Relaxed structures: RuPt

In RuPt, every Pt atom was replaced by Al, Ni or Rh. Each began in the structure of RuPt, and the atoms and the lattice relaxed within its symmetry.

RuPt (Pmmn), relaxed in PBEsol (our DFT code):
{"group": "Pmmn", "origin": 2, "cell": {"a": 2.71, "b": 3.813, "c": 5.482}, "sites": [["Pt", "2a", 0.25, 0.25, 0.3689], ["Ru", "2a", 0.25, 0.25, 0.8873]]}

RuPt (Pmmn), relaxed in AM05 (VASP):
{"group": "Pmmn", "origin": 2, "cell": {"a": 2.703, "b": 3.803, "c": 5.465}, "sites": [["Pt", "2a", 0.25, 0.25, 0.369], ["Ru", "2a", 0.25, 0.25, 0.887]]}

RuPt (Pmmn), relaxed in SOGGA (VASP):
{"group": "Pmmn", "origin": 2, "cell": {"a": 2.7, "b": 3.801, "c": 5.456}, "sites": [["Pt", "2a", 0.25, 0.25, 0.3692], ["Ru", "2a", 0.25, 0.25, 0.8866]]}

RuPt (Pmmn), relaxed in r2SCAN+SOC (our DFT code):
{"group": "Pmmn", "origin": 2, "cell": {"a": 2.722, "b": 3.829, "c": 5.512}, "sites": [["Pt", "2a", 0.25, 0.25, 0.369], ["Ru", "2a", 0.25, 0.25, 0.8881]]}

RuPt (Pmmn), relaxed in HISS (our DFT code):
{"group": "Pmmn", "origin": 2, "cell": {"a": 2.687, "b": 3.798, "c": 5.48}, "sites": [["Pt", "2a", 0.25, 0.25, 0.3682], ["Ru", "2a", 0.25, 0.25, 0.8898]]}

RuPt (Pmmn), relaxed in HSE06 (our DFT code):
{"group": "Pmmn", "origin": 2, "cell": {"a": 2.701, "b": 3.806, "c": 5.504}, "sites": [["Pt", "2a", 0.25, 0.25, 0.3681], ["Ru", "2a", 0.25, 0.25, 0.89]]}

RuAl (Pmmn), relaxed in PBEsol (our DFT code):
{"group": "Pmmn", "origin": 2, "cell": {"a": 2.807, "b": 3.656, "c": 5.345}, "sites": [["Al", "2a", 0.25, 0.25, 0.3608], ["Ru", "2a", 0.25, 0.25, 0.8608]]}

RuAl (Pmmn), relaxed in AM05 (VASP):
{"group": "Pmmn", "origin": 2, "cell": {"a": 2.8, "b": 3.653, "c": 5.343}, "sites": [["Al", "2a", 0.25, 0.25, 0.3611], ["Ru", "2a", 0.25, 0.25, 0.8618]]}

RuAl (Pmmn), relaxed in SOGGA (VASP):
{"group": "Pmmn", "origin": 2, "cell": {"a": 2.797, "b": 3.648, "c": 5.342}, "sites": [["Al", "2a", 0.25, 0.25, 0.3612], ["Ru", "2a", 0.25, 0.25, 0.8623]]}

RuNi (Pmmn), relaxed in PBEsol (our DFT code):
{"group": "Pmmn", "origin": 2, "cell": {"a": 2.617, "b": 3.607, "c": 5.069}, "sites": [["Ni", "2a", 0.25, 0.25, 0.3857], ["Ru", "2a", 0.25, 0.25, 0.875]]}

RuNi (Pmmn), relaxed in AM05 (VASP):
{"group": "Pmmn", "origin": 2, "cell": {"a": 2.611, "b": 3.6, "c": 5.06}, "sites": [["Ni", "2a", 0.25, 0.25, 0.3855], ["Ru", "2a", 0.25, 0.25, 0.8751]]}

RuNi (Pmmn), relaxed in SOGGA (VASP):
{"group": "Pmmn", "origin": 2, "cell": {"a": 2.608, "b": 3.595, "c": 5.054}, "sites": [["Ni", "2a", 0.25, 0.25, 0.3854], ["Ru", "2a", 0.25, 0.25, 0.8749]]}

RuNi (Pmmn), relaxed in r2SCAN+SOC (our DFT code):
{"group": "Pmmn", "origin": 2, "cell": {"a": 2.628, "b": 3.621, "c": 5.083}, "sites": [["Ni", "2a", 0.25, 0.25, 0.3866], ["Ru", "2a", 0.25, 0.25, 0.8751]]}

RuNi (Pmmn), relaxed in HISS (our DFT code):
{"group": "Pmmn", "origin": 2, "cell": {"a": 2.617, "b": 3.58, "c": 5.022}, "sites": [["Ni", "2a", 0.25, 0.25, 0.3879], ["Ru", "2a", 0.25, 0.25, 0.877]]}

RuNi (Pmmn), relaxed in HSE06 (our DFT code):
{"group": "Pmmn", "origin": 2, "cell": {"a": 2.626, "b": 3.599, "c": 5.05}, "sites": [["Ni", "2a", 0.25, 0.25, 0.3871], ["Ru", "2a", 0.25, 0.25, 0.877]]}

RuRh (Pmmn), relaxed in PBEsol (our DFT code):
{"group": "Pmmn", "origin": 2, "cell": {"a": 2.666, "b": 3.769, "c": 5.342}, "sites": [["Rh", "2a", 0.25, 0.25, 0.3731], ["Ru", "2a", 0.25, 0.25, 0.8793]]}

RuRh (Pmmn), relaxed in AM05 (VASP):
{"group": "Pmmn", "origin": 2, "cell": {"a": 2.66, "b": 3.76, "c": 5.329}, "sites": [["Rh", "2a", 0.25, 0.25, 0.3732], ["Ru", "2a", 0.25, 0.25, 0.8792]]}

RuRh (Pmmn), relaxed in SOGGA (VASP):
{"group": "Pmmn", "origin": 2, "cell": {"a": 2.657, "b": 3.757, "c": 5.324}, "sites": [["Rh", "2a", 0.25, 0.25, 0.3732], ["Ru", "2a", 0.25, 0.25, 0.8789]]}

RuRh (Pmmn), relaxed in r2SCAN+SOC (our DFT code):
{"group": "Pmmn", "origin": 2, "cell": {"a": 2.68, "b": 3.786, "c": 5.368}, "sites": [["Rh", "2a", 0.25, 0.25, 0.3732], ["Ru", "2a", 0.25, 0.25, 0.88]]}

RuRh (Pmmn), relaxed in HISS (our DFT code):
{"group": "Pmmn", "origin": 2, "cell": {"a": 2.654, "b": 3.742, "c": 5.317}, "sites": [["Rh", "2a", 0.25, 0.25, 0.3729], ["Ru", "2a", 0.25, 0.25, 0.8819]]}

RuRh (Pmmn), relaxed in HSE06 (our DFT code):
{"group": "Pmmn", "origin": 2, "cell": {"a": 2.663, "b": 3.754, "c": 5.341}, "sites": [["Rh", "2a", 0.25, 0.25, 0.3726], ["Ru", "2a", 0.25, 0.25, 0.8822]]}

RuRh (Pmmn), held on the lattice of RuPt, relaxed in PBEsol (our DFT code):
{"group": "Pmmn", "origin": 2, "cell": {"a": 2.71, "b": 3.813, "c": 5.482}, "sites": [["Rh", "2a", 0.25, 0.25, 0.3719], ["Ru", "2a", 0.25, 0.25, 0.8815]]}

RuRh (Pmmn), held on the lattice of RuPt, relaxed in AM05 (VASP):
{"group": "Pmmn", "origin": 2, "cell": {"a": 2.703, "b": 3.804, "c": 5.465}, "sites": [["Rh", "2a", 0.25, 0.25, 0.372], ["Ru", "2a", 0.25, 0.25, 0.8813]]}

RuRh (Pmmn), held on the lattice of RuPt, relaxed in SOGGA (VASP):
{"group": "Pmmn", "origin": 2, "cell": {"a": 2.7, "b": 3.801, "c": 5.455}, "sites": [["Rh", "2a", 0.25, 0.25, 0.3722], ["Ru", "2a", 0.25, 0.25, 0.8808]]}

RuRh (Pmmn), held on the lattice of RuPt, relaxed in r2SCAN+SOC (our DFT code):
{"group": "Pmmn", "origin": 2, "cell": {"a": 2.722, "b": 3.829, "c": 5.512}, "sites": [["Rh", "2a", 0.25, 0.25, 0.3719], ["Ru", "2a", 0.25, 0.25, 0.8829]]}

RuRh (Pmmn), held on the lattice of RuPt, relaxed in HISS (our DFT code):
{"group": "Pmmn", "origin": 2, "cell": {"a": 2.687, "b": 3.798, "c": 5.481}, "sites": [["Rh", "2a", 0.25, 0.25, 0.3703], ["Ru", "2a", 0.25, 0.25, 0.8872]]}

RuRh (Pmmn), held on the lattice of RuPt, relaxed in HSE06 (our DFT code):
{"group": "Pmmn", "origin": 2, "cell": {"a": 2.7, "b": 3.806, "c": 5.504}, "sites": [["Rh", "2a", 0.25, 0.25, 0.3699], ["Ru", "2a", 0.25, 0.25, 0.8872]]}
